Relaxed structures: BAs

The crystal structure of BAs was changed from zinc blende to wurtzite or NiAs type. The composition was held, and the atoms and the lattice relaxed within each structure's symmetry.

BAs (P63/mmc), unstable to distortion according to a learned potential, relaxed in PBEsol (GPAW):
{"group": "P6_3/mmc", "cell": {"a": 3.206, "c": 5.472}, "sites": [["As", "2c", "1/3", "2/3", 0.25], ["B", "2a", 0, 0, 0]]}
